Cubic MoCo2Al from first principles

MoCo2Al was derived from MoFe2Al (Fm-3m) by replacing Fe by Co.

Structure relaxed by LDA in our DFT code. Also run on that structure: PBE (GPAW). Relaxed separately: the machine-learned potential MACE-MPA-0.

Computing times, on virtual CPUs of a shared Intel Xeon (Granite Rapids) server
Method | k-points | One run
LDA (our DFT code) | 12×12×12 | 36 s on 1 CPU
PBE (GPAW) | 12×12×12 | not given
MACE-MPA-0 | n/a | under 1 s on 1 CPU
One run is the wall time to compute the 4-atom cell from scratch, at fixed geometry with those k-points, plus any analysis of its bands, orbitals and charges, which differs between methods.

The density of states is a broadened average over interpolated bands, and can be 20% or more from the value at the Fermi level itself. The Fermi velocity is from interpolated bands, which at times puts it 10 to 20% too low. The spins were started parallel, and another order may lie lower.

data_MoCo2Al
_symmetry_space_group_name_H-M 'Fm-3m'
_symmetry_Int_Tables_number 225
_cell_length_a 5.758
_cell_length_b 5.758
_cell_length_c 5.758
_cell_angle_alpha 90
_cell_angle_beta 90
_cell_angle_gamma 90
loop_
_atom_site_label
_atom_site_fract_x
_atom_site_fract_y
_atom_site_fract_z
Al1 0 0 0.5
Co1 0.25 0.25 0.25
Mo1 0 0 0

At 0 K, LDA finds almost no stiffness against one strain, though LDA in the program VASP finds no imaginary vibration at the zone centre.

Property | Method and value
Formation energy (eV/atom) | LDA gives −0.213, MACE-MPA-0 gives −0.209
Spin moment per atom (μB) | LDA gives 0.46, PBE gives 0.69
Volume per atom (Å³) | LDA gives 11.93, MACE-MPA-0 gives 12.50
Density of states at E_F (states/eV per atom) | LDA gives 1.14, PBE gives 0.85
Highest phonon at Γ (cm⁻¹) | LDA gives 336, MACE-MPA-0 gives 312
Mean Fermi velocity (10⁵ m/s) | LDA gives 2.1, PBE gives 2.5

It has no band gap in LDA, and the states at the Fermi level are mainly Co d and Mo d.